Relaxed structures: Y6ScGaN8

One point defect at a time was put into Y6ScGaN8: N vacancy (site 1 of 4); N interstitial. The perfect cell has 32 atoms. Its lattice was held, and the atoms relaxed.

Y6ScGaN8 (P2/m), relaxed in r2SCAN+SOC:
{"group": "P2/m", "cell": {"a": 5.906, "b": 3.369, "c": 11.106, "beta": 99.39}, "sites": [["Ga", "1a", 0, 0, 0], ["N", "2m", 0.1263, 0, 0.3696], ["N", "2m", 0.3865, 0, 0.1163], ["N", "2n", 0.1217, 0.5, 0.8914], ["N", "2n", 0.372, 0.5, 0.63], ["Sc", "1e", 0.5, 0.5, 0], ["Y", "1f", 0, 0.5, 0.5], ["Y", "1g", 0.5, 0, 0.5], ["Y", "2m", 0.2463, 0, 0.76], ["Y", "2n", 0.2505, 0.5, 0.2382]]}

A neutral N vacancy (site 1 of 4) in Y6ScGaN8 (P2/m), 32-atom cell, relaxed in r2SCAN:
31
Lattice="0 -6.7376 0 5.9052 -3.3688 0.0414 -1.8904 3.3688 10.9401" pbc="T T T"
Ga 5.455 -6.738 0.105
N 4.862 -8.296 1.284
N 4.862 -5.179 1.284
N 2.135 -3.369 1.304
Y 0.979 -4.994 2.637
Y 4.017 -3.369 2.637
Y 0.979 -1.744 2.637
Y 4.001 -6.738 2.797
N 0.02 -3.369 4.012
N 0.06 0 4.008
N 2.963 -5.049 4.061
N 2.963 -1.689 4.061
Y 4.953 -5.043 5.528
Y 2.015 -3.369 5.494
Y 4.953 -1.695 5.528
Y 1.986 0 5.483
N 3.979 -6.738 6.93
N 1.009 -5.058 6.893
N 3.949 -3.369 6.93
N 1.009 -1.68 6.893
Y 3.015 -5.083 8.345
Y 0.078 -3.369 8.272
Y 3.015 -1.654 8.345
Y -0.023 0 8.306
N -0.907 -1.759 9.735
N 1.855 0 9.651
N -0.907 1.759 9.735
N 1.998 -3.369 9.757
Ga -1.317 -3.369 10.939
Sc 1.114 -1.52 10.903
Sc 1.114 1.52 10.903

A neutral N vacancy (site 1 of 4) in Y6ScGaN8 (P2/m), 32-atom cell, relaxed in PBEsol:
31
Lattice="0 -6.6956 0 5.8653 -3.3478 0.0421 -1.8757 3.3478 10.8584" pbc="T T T"
Ga 0.447 -6.696 0.041
Ga 5.543 -6.696 0.047
N 4.865 -8.272 1.261
N 4.865 -5.119 1.261
N 2.118 -3.348 1.293
Y 0.988 -4.968 2.623
Y 3.995 -3.348 2.624
Y 0.988 -1.728 2.623
Y 3.992 -6.696 2.743
N 2.953 -5.022 4.027
N 0.025 -3.348 3.976
N 2.953 -1.673 4.027
N 0.064 0 3.986
Y 1.977 0 5.438
Y 4.919 -5.014 5.486
Y 1.998 -3.348 5.459
Y 4.919 -1.682 5.486
N 0.996 -5.021 6.847
N 0.996 -1.675 6.847
N 3.945 -6.696 6.885
N 3.918 -3.348 6.874
Y 0.055 -3.348 8.239
Y -0.022 0 8.242
Y 2.979 -5.045 8.276
Y 2.979 -1.651 8.276
N 1.849 0 9.585
N 1.966 -3.348 9.686
N -0.929 -1.712 9.68
N -0.929 1.712 9.68
Sc 1.114 -1.528 10.828
Sc 1.114 1.528 10.828

A neutral N vacancy (site 1 of 4) in Y6ScGaN8 (P2/m), 32-atom cell, relaxed in r2SCAN+SOC:
31
Lattice="0 -6.738 0 5.9061 -3.369 0.0417 -1.8901 3.369 10.9438" pbc="T T T"
Ga 5.452 -6.738 0.108
N 4.863 -8.296 1.285
N 4.863 -5.18 1.285
N 2.135 -3.369 1.305
Y 0.979 -4.994 2.638
Y 4.018 -3.369 2.638
Y 0.979 -1.744 2.638
Y 4.001 -6.738 2.799
N 0.02 -3.369 4.013
N 0.061 0 4.009
N 2.964 -5.049 4.062
N 2.964 -1.689 4.062
Y 4.954 -5.043 5.53
Y 2.016 -3.369 5.496
Y 4.954 -1.695 5.53
Y 1.986 0 5.485
N 3.98 -6.738 6.932
N 1.01 -5.058 6.895
N 3.95 -3.369 6.933
N 1.01 -1.68 6.895
Y 3.016 -5.084 8.348
Y 0.079 -3.369 8.275
Y 3.016 -1.654 8.348
Y -0.022 0 8.309
N -0.906 -1.76 9.738
N 1.856 0 9.654
N -0.906 1.76 9.738
N 1.999 -3.369 9.76
Ga -1.314 -3.369 10.94
Sc 1.114 -1.519 10.907
Sc 1.114 1.519 10.907

A neutral N interstitial in Y6ScGaN8 (P2/m), 32-atom cell, relaxed in r2SCAN:
33
Lattice="0 -6.7376 0 5.9052 -3.3688 0.0414 -1.8904 3.3688 10.9401" pbc="T T T"
Ga 0.307 -3.059 0.145
Ga 0.295 -6.203 0.171
N 5.036 -8.416 1.342
N 1.999 -6.675 1.257
N 2.067 -3.307 1.291
N 5.03 -5.221 1.413
Y 4.028 -3.403 2.637
Y 4.01 -6.788 2.686
Y 1.063 -5.015 2.714
Y 1.031 -1.669 2.702
N 3.019 -5.074 4.091
N 0.059 -3.387 4.102
N 3.024 -1.718 4.108
N 0.066 -0.006 4.084
Y 2.025 -3.386 5.515
Y -0.935 -1.708 5.478
Y 2.028 -0.018 5.528
Y -0.932 1.662 5.474
N 1.03 -5.07 6.903
N 3.969 -3.41 6.944
N 1.025 -1.724 6.888
N 3.966 -6.754 6.961
Y 0.021 -3.41 8.312
Y 3.011 -1.742 8.346
Y 0.014 -0.041 8.279
Y 3.031 -5.034 8.372
N 1.823 0.088 9.618
N 1.898 -3.367 9.669
N -0.866 -1.64 9.744
N -0.785 1.563 9.716
N 2.883 -0.444 10.24
Sc 0.999 -4.951 10.944
Sc 1.201 -1.737 10.929

A neutral N interstitial in Y6ScGaN8 (P2/m), 32-atom cell, relaxed in PBEsol:
33
Lattice="0 -6.6956 0 5.8653 -3.3478 0.0421 -1.8757 3.3478 10.8584" pbc="T T T"
Ga 0.261 -3.118 0.132
Ga 0.314 -6.207 0.179
N 5.016 -8.33 1.309
N 2.004 -6.641 1.262
N 2.066 -3.295 1.284
N 4.979 -5.157 1.401
Y 4.004 -3.371 2.619
Y 3.98 -6.736 2.668
Y 1.062 -4.98 2.696
Y 1.022 -1.661 2.671
N 0.071 0 4.05
N 3.002 -5.032 4.06
N 0.062 -3.362 4.066
N 3.007 -1.697 4.079
Y -0.926 -1.691 5.437
Y -0.922 1.658 5.433
Y 2.014 -3.359 5.472
Y 2.016 -0.014 5.483
N 1.018 -1.708 6.837
N 3.943 -6.709 6.909
N 1.028 -5.033 6.858
N 3.944 -3.389 6.891
Y 0.015 -0.036 8.219
Y 3.009 -5.004 8.304
Y 0.023 -3.385 8.251
Y 2.99 -1.733 8.278
N 1.893 -3.349 9.604
N 1.816 0.079 9.556
N -0.79 1.564 9.645
N -0.858 -1.624 9.677
N 2.866 -0.453 10.168
Sc 0.979 -4.93 10.865
Sc 1.187 -1.728 10.86

A neutral N interstitial in Y6ScGaN8 (P2/m), 32-atom cell, relaxed in r2SCAN+SOC:
33
Lattice="0 -6.738 0 5.9061 -3.369 0.0417 -1.8901 3.369 10.9438" pbc="T T T"
Ga 0.307 -3.055 0.147
Ga 0.295 -6.202 0.17
N 5.036 -8.417 1.344
N 2 -6.675 1.257
N 2.067 -3.307 1.291
N 5.031 -5.222 1.414
Y 4.029 -3.403 2.638
Y 4.011 -6.788 2.688
Y 1.063 -5.015 2.715
Y 1.031 -1.669 2.704
N 3.019 -5.075 4.093
N 0.059 -3.387 4.104
N 3.025 -1.718 4.109
N 0.066 -0.006 4.085
Y 2.026 -3.386 5.517
Y -0.935 -1.708 5.48
Y 2.029 -0.018 5.53
Y -0.931 1.662 5.476
N 1.031 -5.071 6.905
N 3.97 -3.41 6.946
N 1.026 -1.725 6.891
N 3.967 -6.755 6.964
Y 0.022 -3.411 8.314
Y 3.012 -1.742 8.349
Y 0.014 -0.042 8.282
Y 3.032 -5.035 8.375
N 1.824 0.088 9.621
N 1.899 -3.368 9.672
N -0.865 -1.641 9.746
N -0.784 1.563 9.719
N 2.884 -0.444 10.243
Sc 1 -4.951 10.948
Sc 1.202 -1.737 10.932
